Relaxed structures: TaMoS2Se2

In TaMoS2Se2, one Se atom in 8 (next to 3 Mo) was replaced by Te or Bi. All runs used one cell of 24 atoms, in which the atoms and the lattice relaxed.

TaMoS2Se2 (P3m1), relaxed in PBE+D3(BJ) (GPAW):
{"group": "P3m1", "cell": {"a": 3.289, "c": 12.304}, "sites": [["Mo", "1a", 0, 0, 0.2456], ["S", "1a", 0, 0, 0.618], ["S", "1c", "2/3", "1/3", 0.1238], ["Se", "1a", 0, 0, 0.8861], ["Se", "1c", "2/3", "1/3", 0.3825], ["Ta", "1c", "2/3", "1/3", 0.7441]]}

Te substituting for Se (next to 3 Mo) in TaMoS2Se2 (P3m1), 1 in 8, relaxed in PBE+D3(BJ) (GPAW):
{"group": "P3m1", "cell": {"a": 6.603, "c": 12.365}, "sites": [["Mo", "1c", "2/3", "1/3", 0.7571], ["Mo", "3d", 0.1686, 0.3372, 0.758], ["S", "1a", 0, 0, 0.876], ["S", "1c", "2/3", "1/3", 0.3802], ["S", "3d", 0.1668, 0.3335, 0.3793], ["S", "3d", 0.5007, 0.0015, 0.8787], ["Se", "1c", "2/3", "1/3", 0.1133], ["Se", "3d", 0.0003, 0.5001, 0.6212], ["Se", "3d", 0.1668, 0.3336, 0.1135], ["Ta", "1a", 0, 0, 0.2539], ["Ta", "3d", 0.5006, 0.0012, 0.2545], ["Te", "1a", 0, 0, 0.6043]]}

Bi substituting for Se (next to 3 Mo) in TaMoS2Se2 (P3m1), 1 in 8, relaxed in PBE+D3(BJ) (GPAW):
{"group": "P3m1", "cell": {"a": 6.597, "c": 12.366}, "sites": [["Bi", "1a", 0, 0, 0.5847], ["Mo", "1c", "2/3", "1/3", 0.76], ["Mo", "3d", 0.1673, 0.3346, 0.7612], ["S", "1a", 0, 0, 0.8772], ["S", "1c", "2/3", "1/3", 0.3808], ["S", "3d", 0.0002, 0.5001, 0.8804], ["S", "3d", 0.1659, 0.3319, 0.3784], ["Se", "1c", "2/3", "1/3", 0.1125], ["Se", "3d", 0.1674, 0.3347, 0.1127], ["Se", "3d", 0.5004, 0.0008, 0.624], ["Ta", "1a", 0, 0, 0.2512], ["Ta", "3d", 0.5012, 0.0023, 0.2545]]}
